Relaxed structures: Sr3Mg4Y

One point defect at a time was put into Sr3Mg4Y: Y vacancy; Sr-on-Y antisite. The perfect cell has 32 atoms. Its lattice was held, and the atoms relaxed.

Sr3Mg4Y (P4/mmm), relaxed in r2SCAN (VASP):
{"group": "P4/mmm", "cell": {"a": 4.065, "c": 16.582}, "sites": [["Mg", "2h", 0.5, 0.5, 0.131], ["Mg", "2h", 0.5, 0.5, 0.3982], ["Sr", "1a", 0, 0, 0], ["Sr", "2g", 0, 0, 0.2632], ["Y", "1b", 0, 0, 0.5]]}

Sr3Mg4Y (P4/mmm), relaxed in PBEsol (VASP):
{"group": "P4/mmm", "cell": {"a": 4.004, "c": 16.343}, "sites": [["Mg", "2h", 0.5, 0.5, 0.1317], ["Mg", "2h", 0.5, 0.5, 0.3973], ["Sr", "1a", 0, 0, 0], ["Sr", "2g", 0, 0, 0.2638], ["Y", "1b", 0, 0, 0.5]]}

A neutral Y vacancy in Sr3Mg4Y (P4/mmm), 32-atom cell, relaxed in r2SCAN (VASP):
{"group": "I4/mmm", "cell": {"a": 8.129, "c": 33.163}, "sites": [["Mg", "16m", 0.2224, 0.2224, 0.0482], ["Mg", "16m", 0.2286, 0.2286, 0.3161], ["Sr", "4d", 0, 0.5, 0.25], ["Sr", "4e", 0, 0, 0.1244], ["Sr", "4e", 0, 0, 0.243], ["Sr", "4e", 0, 0, 0.3905], ["Sr", "8g", 0, 0.5, 0.1167], ["Y", "2b", 0, 0, 0.5], ["Y", "4c", 0, 0.5, 0]]}

A neutral Y vacancy in Sr3Mg4Y (P4/mmm), 32-atom cell, relaxed in PBEsol (VASP):
{"group": "I4/mmm", "cell": {"a": 8.007, "c": 32.685}, "sites": [["Mg", "16m", 0.2224, 0.2224, 0.0488], ["Mg", "16m", 0.2304, 0.2304, 0.3162], ["Sr", "4d", 0, 0.5, 0.25], ["Sr", "4e", 0, 0, 0.1247], ["Sr", "4e", 0, 0, 0.2434], ["Sr", "4e", 0, 0, 0.3905], ["Sr", "8g", 0, 0.5, 0.1167], ["Y", "2b", 0, 0, 0.5], ["Y", "4c", 0, 0.5, 0]]}

A neutral Sr-on-Y antisite in Sr3Mg4Y (P4/mmm), 32-atom cell, relaxed in r2SCAN (VASP):
{"group": "I4/mmm", "cell": {"a": 8.129, "c": 33.163}, "sites": [["Mg", "16m", 0.2382, 0.2382, 0.4467], ["Mg", "16m", 0.2426, 0.2426, 0.185], ["Sr", "2a", 0, 0, 0], ["Sr", "4d", 0, 0.5, 0.25], ["Sr", "4e", 0, 0, 0.1177], ["Sr", "4e", 0, 0, 0.2523], ["Sr", "4e", 0, 0, 0.3772], ["Sr", "8g", 0, 0.5, 0.1192], ["Y", "2b", 0, 0, 0.5], ["Y", "4c", 0, 0.5, 0]]}

A neutral Sr-on-Y antisite in Sr3Mg4Y (P4/mmm), 32-atom cell, relaxed in PBEsol (VASP):
{"group": "I4/mmm", "cell": {"a": 8.007, "c": 32.685}, "sites": [["Mg", "16m", 0.2392, 0.2392, 0.4462], ["Mg", "16m", 0.2446, 0.2446, 0.1849], ["Sr", "2a", 0, 0, 0], ["Sr", "4d", 0, 0.5, 0.25], ["Sr", "4e", 0, 0, 0.1182], ["Sr", "4e", 0, 0, 0.2517], ["Sr", "4e", 0, 0, 0.3776], ["Sr", "8g", 0, 0.5, 0.1192], ["Y", "2b", 0, 0, 0.5], ["Y", "4c", 0, 0.5, 0]]}
